Relaxed structures: EuHgSnS4

In EuHgSnS4, one Hg atom in 4 was replaced by Al, Ga or Ag. All runs used one cell of 28 atoms, in which the atoms and the lattice relaxed.

EuHgSnS4 (Ama2), spin-polarized, relaxed in PBEsol:
{"group": "Ama2", "cell": {"a": 10.169, "b": 10.141, "c": 6.56}, "sites": [["Eu", "4a", 0, 0, 0.0005], ["Hg", "4b", 0.25, 0.326, 0.039], ["S", "4b", 0.25, 0.0532, 0.7801], ["S", "4b", 0.25, 0.422, 0.6964], ["S", "8c", 0.0648, 0.2357, 0.2766], ["Sn", "4b", 0.25, 0.2107, 0.509]]}

EuHgSnS4 (Ama2), spin-polarized, relaxed in r2SCAN:
{"group": "Ama2", "cell": {"a": 10.349, "b": 10.443, "c": 6.638}, "sites": [["Eu", "4a", 0, 0, 0.0011], ["Hg", "4b", 0.25, 0.3273, 0.0408], ["S", "4b", 0.25, 0.0542, 0.7668], ["S", "4b", 0.25, 0.4149, 0.6978], ["S", "8c", 0.0702, 0.2346, 0.2805], ["Sn", "4b", 0.25, 0.2122, 0.5106]]}

EuHgSnS4 (Ama2), spin-polarized, relaxed in HSE06:
{"group": "Ama2", "cell": {"a": 10.477, "b": 10.594, "c": 6.613}, "sites": [["Eu", "4a", 0, 0, 0.0008], ["Hg", "4b", 0.25, 0.3329, 0.0459], ["S", "4b", 0.25, 0.0558, 0.7614], ["S", "4b", 0.25, 0.4119, 0.6994], ["S", "8c", 0.0744, 0.2365, 0.2797], ["Sn", "4b", 0.25, 0.2141, 0.5112]]}

Al substituting for Hg in EuHgSnS4 (Ama2), 1 in 4, spin-polarized, relaxed in PBEsol:
28
Lattice="0 -0.1047 6.5854 0 -10.0789 0.167 10.1192 0 0" pbc="T T T"
Sn 2.53 -6.946 0.265
S 2.53 -0.597 1.417
S 5.717 -2.699 1.479
S 9.462 -2.699 1.479
S 7.589 -9.589 1.631
S 2.53 -4.367 1.782
S 0.709 -7.766 2.014
S 4.35 -7.766 2.014
S 7.589 -5.899 2.158
Sn 2.53 -2.241 3.137
Hg 7.589 -1.776 3.052
Eu 0.013 -5.096 3.289
Eu 5.046 -5.096 3.289
Sn 7.589 -8.024 3.425
Al 2.53 -7.894 3.413
S 2.53 -5.81 4.38
S 0.656 -2.473 4.679
S 4.403 -2.473 4.679
S 7.589 -4.603 4.81
S 5.728 -7.765 4.983
S 9.451 -7.765 4.983
S 2.53 -9.244 5.277
S 7.589 -0.86 5.32
Hg 2.53 -3.152 6.327
Hg 7.589 -6.939 6.522
Sn 7.589 -2.998 6.539
Eu 0.085 -10.144 6.735
Eu 4.975 -10.144 6.735

Al substituting for Hg in EuHgSnS4 (Ama2), 1 in 4, spin-polarized, relaxed in r2SCAN:
28
Lattice="0 -0.1102 6.6573 0 -10.3606 0.1726 10.2932 0 0" pbc="T T T"
Sn 2.573 -7.167 0.29
S 2.573 -0.682 1.422
S 5.864 -2.778 1.472
S 9.576 -2.778 1.472
S 7.72 -9.846 1.753
S 2.573 -4.417 1.78
S 0.776 -7.994 2.052
S 4.371 -7.994 2.052
S 7.72 -6.13 2.205
Sn 2.573 -2.312 3.128
Hg 7.72 -1.818 3.081
Eu 0.019 -5.239 3.316
Eu 5.128 -5.239 3.316
Sn 7.72 -8.24 3.491
Al 2.573 -8.059 3.477
S 2.573 -5.978 4.422
S 0.722 -2.54 4.678
S 4.425 -2.54 4.678
S 7.72 -4.726 4.94
S 5.878 -7.986 5.053
S 9.562 -7.986 5.053
S 2.573 -9.426 5.326
S 7.72 -0.948 5.376
Hg 2.573 -3.296 6.344
Hg 7.72 -7.115 6.612
Sn 7.72 -3.071 6.603
Eu 0.091 -10.416 6.818
Eu 5.056 -10.416 6.818

Al substituting for Hg in EuHgSnS4 (Ama2), 1 in 4, spin-polarized, relaxed in HSE06:
28
Lattice="0 -0.0531 6.5763 0 -10.5561 0.0802 10.506 0 0" pbc="T T T"
Sn 2.626 -7.465 0.139
S 6.033 -2.799 1.448
S 9.726 -2.799 1.448
S 2.626 -0.72 1.413
S 7.879 -9.986 1.654
S 2.626 -4.463 1.79
S 0.858 -8.048 1.887
S 4.395 -8.048 1.887
S 7.879 -6.251 2.095
Hg 7.879 -1.767 2.984
Sn 2.626 -2.369 3.092
Sn 7.879 -8.35 3.348
Al 2.626 -8.136 3.344
Eu 5.273 -5.291 3.27
Eu 10.486 -5.291 3.27
S 2.626 -6.132 4.454
S 0.785 -2.575 4.631
S 4.468 -2.575 4.631
S 6.038 -8.104 4.885
S 9.721 -8.104 4.885
S 7.879 -4.766 4.888
S 2.626 -9.546 5.152
S 7.879 -0.967 5.284
Hg 2.626 -3.216 6.309
Hg 7.879 -7.117 6.396
Sn 7.879 -3.07 6.506
Eu 0.044 -0.053 6.56
Eu 5.209 -0.053 6.56

Ga substituting for Hg in EuHgSnS4 (Ama2), 1 in 4, spin-polarized, relaxed in PBEsol:
28
Lattice="0 -0.1236 6.5521 0 -10.1493 0.1945 10.105 0 0" pbc="T T T"
Sn 2.526 -6.948 0.195
S 5.701 -2.702 1.494
S 9.456 -2.702 1.494
S 2.526 -0.453 1.575
S 7.579 -9.652 1.659
S 2.526 -4.356 1.831
S 0.672 -7.772 1.987
S 4.381 -7.772 1.987
S 7.579 -5.934 2.19
Hg 7.579 -1.775 3.043
Ga 2.526 -8.56 3.097
Sn 2.526 -2.252 3.169
Eu 0.028 -5.116 3.341
Eu 5.025 -5.116 3.341
Sn 7.579 -8.069 3.436
S 2.526 -5.701 4.479
S 0.638 -2.432 4.691
S 4.415 -2.432 4.691
S 7.579 -4.641 4.826
S 5.714 -7.82 4.992
S 9.443 -7.82 4.992
S 2.526 -9.303 5.277
S 7.579 -0.871 5.307
Hg 2.526 -3.565 6.129
Hg 7.579 -6.985 6.52
Sn 7.579 -3.012 6.528
Eu 0.064 -10.207 6.718
Eu 4.989 -10.207 6.718

Ga substituting for Hg in EuHgSnS4 (Ama2), 1 in 4, spin-polarized, relaxed in r2SCAN:
28
Lattice="0 -0.1279 6.6289 0 -10.4268 0.1984 10.2807 0 0" pbc="T T T"
Sn 2.57 -7.178 0.162
S 5.848 -2.782 1.486
S 9.573 -2.782 1.486
S 2.57 -0.51 1.625
S 7.711 -9.91 1.773
S 2.57 -4.347 1.879
S 0.742 -8.009 1.998
S 4.398 -8.009 1.998
S 7.711 -6.162 2.225
Ga 2.57 -8.878 3.075
Hg 7.711 -1.829 3.076
Sn 2.57 -2.288 3.229
Eu 0.042 -5.26 3.374
Eu 5.098 -5.26 3.374
Sn 7.711 -8.281 3.486
S 2.57 -5.777 4.597
S 0.691 -2.472 4.724
S 4.449 -2.472 4.724
S 5.864 -8.04 5.046
S 9.557 -8.04 5.046
S 7.711 -4.76 4.951
S 2.57 -9.507 5.291
S 7.711 -0.963 5.364
Hg 2.57 -3.675 6.203
Hg 7.711 -7.16 6.602
Sn 7.711 -3.09 6.598
Eu 0.053 -10.485 6.787
Eu 5.087 -10.485 6.787

Ga substituting for Hg in EuHgSnS4 (Ama2), 1 in 4, spin-polarized, relaxed in HSE06:
28
Lattice="0 -0.0635 6.5773 0 -10.5891 0.094 10.4794 0 0" pbc="T T T"
S 6.008 -2.784 1.465
S 9.711 -2.784 1.465
S 2.62 -0.503 1.64
S 7.86 -10.013 1.673
S 0.832 -8.079 1.807
S 4.408 -8.079 1.807
S 2.62 -4.343 1.917
S 7.86 -6.251 2.106
Ga 2.62 -9.024 2.904
Hg 7.86 -1.769 2.995
Sn 2.62 -2.289 3.225
Sn 7.86 -8.356 3.346
Eu 0.006 -5.3 3.334
Eu 5.234 -5.3 3.334
S 2.62 -5.858 4.675
S 0.761 -2.501 4.719
S 4.479 -2.501 4.719
S 6.018 -8.109 4.885
S 9.701 -8.109 4.885
S 7.86 -4.766 4.911
S 2.62 -9.602 5.121
S 7.86 -0.963 5.29
Hg 2.62 -3.685 6.172
Hg 7.86 -7.124 6.404
Sn 7.86 -3.065 6.528
Eu 0.008 -10.62 6.621
Eu 5.232 -10.62 6.621
Sn 2.62 -7.498 6.6

Ag substituting for Hg in EuHgSnS4 (Ama2), 1 in 4, spin-polarized, relaxed in PBEsol:
28
Lattice="0 -0.0261 6.5257 0 -10.1328 0.0408 10.1434 0 0" pbc="T T T"
Eu 0.052 -10.086 0.048
Eu 5.02 -10.086 0.048
S 2.536 -0.581 1.432
S 7.608 -9.594 1.477
S 0.633 -7.443 1.474
S 4.439 -7.443 1.474
S 5.735 -2.684 1.472
S 9.481 -2.684 1.472
S 7.608 -5.849 2.009
S 2.536 -4.264 2.026
Ag 2.536 -8.515 2.943
Hg 7.608 -1.757 3.023
Sn 7.608 -7.99 3.221
Sn 2.536 -2.112 3.239
Eu 0.045 -5.135 3.274
Eu 5.026 -5.135 3.274
S 5.739 -7.755 4.744
S 9.476 -7.755 4.744
S 7.608 -4.519 4.711
S 0.655 -2.396 4.742
S 4.416 -2.396 4.742
S 2.536 -5.638 4.789
S 2.536 -9.347 5.243
S 7.608 -0.791 5.262
Hg 7.608 -6.825 6.29
Hg 2.536 -3.384 6.279
Sn 2.536 -7.283 6.531
Sn 7.608 -2.931 6.476

Ag substituting for Hg in EuHgSnS4 (Ama2), 1 in 4, spin-polarized, relaxed in r2SCAN:
28
Lattice="0 -0.0347 6.6223 0 -10.3501 0.054 10.2889 0 0" pbc="T T T"
Eu 0.065 -10.301 0.064
Eu 5.08 -10.301 0.064
S 0.669 -7.577 1.455
S 4.475 -7.577 1.455
S 5.859 -2.754 1.474
S 9.574 -2.754 1.474
S 2.572 -0.588 1.544
S 7.717 -9.803 1.572
S 7.717 -6.041 2.038
S 2.572 -4.302 2.051
Ag 2.572 -8.636 3.027
Hg 7.717 -1.81 3.071
Sn 7.717 -8.165 3.269
Eu 0.051 -5.26 3.319
Eu 5.093 -5.26 3.319
Sn 2.572 -2.171 3.285
S 5.863 -7.939 4.794
S 9.57 -7.939 4.794
S 0.709 -2.45 4.797
S 4.435 -2.45 4.797
S 2.572 -5.773 4.916
S 7.717 -4.624 4.855
S 7.717 -0.877 5.333
S 2.572 -9.51 5.354
Hg 7.717 -6.989 6.389
Hg 2.572 -3.467 6.375
Sn 2.572 -7.448 6.624
Sn 7.717 -2.997 6.569

Ag substituting for Hg in EuHgSnS4 (Ama2), 1 in 4, spin-polarized, relaxed in HSE06:
28
Lattice="0 -0.0362 6.6099 0 -10.4301 0.056 10.3377 0 0" pbc="T T T"
Eu 0.07 -10.374 0.072
Eu 5.099 -10.374 0.072
S 0.688 -7.653 1.451
S 4.481 -7.653 1.451
S 5.911 -2.75 1.474
S 9.595 -2.75 1.474
S 2.584 -0.619 1.548
S 7.753 -9.87 1.585
S 7.753 -6.105 2.032
S 2.584 -4.324 2.041
Ag 2.584 -8.757 3.004
Hg 7.753 -1.781 3.044
Sn 7.753 -8.217 3.26
Eu 0.054 -5.308 3.314
Eu 5.115 -5.308 3.314
Sn 2.584 -2.207 3.277
S 5.917 -7.986 4.792
S 9.59 -7.986 4.792
S 0.739 -2.482 4.796
S 4.43 -2.482 4.796
S 2.584 -5.827 4.929
S 7.753 -4.652 4.868
S 7.753 -0.895 5.318
S 2.584 -9.579 5.356
Hg 2.584 -3.529 6.344
Hg 7.753 -6.994 6.354
Sn 2.584 -7.519 6.612
Sn 7.753 -3.003 6.552
